Relaxed structures: BaNiO3

In BaNiO3, one Ba atom in 6 was replaced by Zr, Hf or Ta. All runs used one cell of 30 atoms, in which the atoms and the lattice relaxed.

BaNiO3 (P63mc), relaxed in BLYP (SIESTA):
{"group": "P6_3mc", "cell": {"a": 5.79, "c": 4.954}, "sites": [["Ba", "2b", "1/3", "2/3", 0.5126], ["Ni", "2a", 0, 0, 0.2366], ["O", "6c", 0.1467, 0.2934, 0.9857]]}

Zr substituting for Ba in BaNiO3 (P63mc), 1 in 6, spin-polarized, relaxed in PBEsol (our DFT code):
{"group": "R3", "cell": {"a": 9.544, "c": 14.548}, "sites": [["Ba", "3a", 0, 0, 0.6512], ["Ba", "3a", 0, 0, 0.9866], ["Ba", "9b", 0.0104, 0.3353, 0.4847], ["Ni", "9b", 0.0154, 0.6762, 0.0908], ["Ni", "9b", 0.0196, 0.6729, 0.925], ["O", "9b", 0.0055, 0.5068, 0.6741], ["O", "9b", 0.011, 0.5397, 0.3391], ["O", "9b", 0.0686, 0.5464, 0.0039], ["O", "9b", 0.1428, 0.6703, 0.5059], ["O", "9b", 0.1565, 0.6926, 0.1831], ["O", "9b", 0.1679, 0.1496, 0.1832], ["Zr", "3a", 0, 0, 0.2808]]}

Zr substituting for Ba in BaNiO3 (P63mc), 1 in 6, spin-polarized, relaxed in r2SCAN (our DFT code) (doubtful):
{"group": "R3", "cell": {"a": 9.662, "c": 14.541}, "sites": [["Ba", "3a", 0, 0, 0.32], ["Ba", "3a", 0, 0, 0.6557], ["Ba", "9b", 0.0127, 0.335, 0.1534], ["Ni", "9b", 0.0152, 0.6779, 0.7571], ["Ni", "9b", 0.0216, 0.674, 0.5914], ["O", "9b", 0.009, 0.509, 0.3405], ["O", "9b", 0.0117, 0.5423, 0.0044], ["O", "9b", 0.0706, 0.5498, 0.6704], ["O", "9b", 0.1403, 0.669, 0.172], ["O", "9b", 0.1549, 0.6955, 0.85], ["O", "9b", 0.1694, 0.1483, 0.8497], ["Zr", "3a", 0, 0, 0.9454]]}

Zr substituting for Ba in BaNiO3 (P63mc), 1 in 6, spin-polarized, relaxed in BLYP (SIESTA):
{"group": "R3", "cell": {"a": 10.096, "c": 15.266}, "sites": [["Ba", "3a", 0, 0, 0.2906], ["Ba", "3a", 0, 0, 0.6386], ["Ba", "9b", 0.0201, 0.3489, 0.1314], ["Ni", "9b", 0.0008, 0.6486, 0.4278], ["Ni", "9b", 0.0302, 0.6759, 0.5958], ["O", "9b", 0.035, 0.5664, 0.0076], ["O", "9b", 0.0368, 0.528, 0.3449], ["O", "9b", 0.0904, 0.8602, 0.0102], ["O", "9b", 0.1347, 0.6811, 0.1766], ["O", "9b", 0.1602, 0.7331, 0.8538], ["O", "9b", 0.1807, 0.1324, 0.8566], ["Zr", "3a", 0, 0, 0.9441]]}

Hf substituting for Ba in BaNiO3 (P63mc), 1 in 6, spin-polarized, relaxed in PBEsol (our DFT code):
{"group": "R3", "cell": {"a": 9.595, "c": 14.583}, "sites": [["Ba", "3a", 0, 0, 0.3132], ["Ba", "3a", 0, 0, 0.6507], ["Ba", "9b", 0.0134, 0.337, 0.1472], ["Hf", "3a", 0, 0, 0.9452], ["Ni", "9b", 0.0161, 0.6799, 0.7585], ["Ni", "9b", 0.0232, 0.6757, 0.5927], ["O", "9b", 0.0155, 0.5448, 0.0058], ["O", "9b", 0.0164, 0.5118, 0.3422], ["O", "9b", 0.083, 0.557, 0.6718], ["O", "9b", 0.1418, 0.6727, 0.1729], ["O", "9b", 0.1571, 0.7012, 0.8515], ["O", "9b", 0.1725, 0.145, 0.8502]]}

Hf substituting for Ba in BaNiO3 (P63mc), 1 in 6, spin-polarized, relaxed in r2SCAN (our DFT code) (doubtful):
{"group": "R3", "cell": {"a": 9.703, "c": 14.559}, "sites": [["Ba", "3a", 0, 0, 0.6494], ["Ba", "3a", 0, 0, 0.9872], ["Ba", "9b", 0.015, 0.3367, 0.4832], ["Hf", "3a", 0, 0, 0.2769], ["Ni", "9b", 0.0166, 0.6813, 0.0913], ["Ni", "9b", 0.0252, 0.6766, 0.9256], ["O", "9b", 0.0155, 0.5471, 0.3379], ["O", "9b", 0.0179, 0.5126, 0.6749], ["O", "9b", 0.0851, 0.56, 0.0047], ["O", "9b", 0.1394, 0.6712, 0.5056], ["O", "9b", 0.1557, 0.7031, 0.1851], ["O", "9b", 0.1729, 0.1443, 0.183]]}

Hf substituting for Ba in BaNiO3 (P63mc), 1 in 6, spin-polarized, relaxed in BLYP (SIESTA) (doubtful):
{"group": "R3", "cell": {"a": 10.202, "c": 15.449}, "sites": [["Ba", "3a", 0, 0, 0.2698], ["Ba", "3a", 0, 0, 0.6266], ["Ba", "9b", 0.0239, 0.3567, 0.1162], ["Hf", "3a", 0, 0, 0.9417], ["Ni", "9b", 0.0018, 0.6485, 0.4319], ["Ni", "9b", 0.0352, 0.6726, 0.5996], ["O", "9b", 0.0498, 0.5445, 0.3474], ["O", "9b", 0.0611, 0.5937, 0.0119], ["O", "9b", 0.0813, 0.8695, 0.0107], ["O", "9b", 0.1319, 0.6947, 0.1823], ["O", "9b", 0.1619, 0.7576, 0.8553], ["O", "9b", 0.1895, 0.1235, 0.8613]]}

Ta substituting for Ba in BaNiO3 (P63mc), 1 in 6, spin-polarized, relaxed in PBEsol (our DFT code):
{"group": "R3", "cell": {"a": 9.859, "c": 14.983}, "sites": [["Ba", "3a", 0, 0, 0.2646], ["Ba", "3a", 0, 0, 0.6279], ["Ba", "9b", 0.0309, 0.3605, 0.1129], ["Ni", "9b", 0.0105, 0.6481, 0.4349], ["Ni", "9b", 0.0388, 0.6728, 0.6013], ["O", "9b", 0.0488, 0.539, 0.3473], ["O", "9b", 0.0621, 0.5989, 0.0127], ["O", "9b", 0.0774, 0.881, 0.0082], ["O", "9b", 0.1278, 0.6947, 0.1849], ["O", "9b", 0.1669, 0.7689, 0.858], ["O", "9b", 0.1861, 0.1212, 0.8579], ["Ta", "3a", 0, 0, 0.9402]]}

Ta substituting for Ba in BaNiO3 (P63mc), 1 in 6, spin-polarized, relaxed in BLYP (SIESTA):
{"group": "R3", "cell": {"a": 10.182, "c": 15.514}, "sites": [["Ba", "3a", 0, 0, 0.5905], ["Ba", "3a", 0, 0, 0.9555], ["Ba", "9b", 0.0299, 0.3592, 0.4388], ["Ni", "9b", 0.009, 0.649, 0.7712], ["Ni", "9b", 0.0371, 0.6677, 0.9366], ["O", "9b", 0.0498, 0.7955, 0.6839], ["O", "9b", 0.054, 0.5502, 0.6824], ["O", "9b", 0.0761, 0.887, 0.3383], ["O", "9b", 0.1284, 0.707, 0.5225], ["O", "9b", 0.169, 0.7764, 0.1913], ["O", "9b", 0.1907, 0.1218, 0.1924], ["Ta", "3a", 0, 0, 0.2694]]}
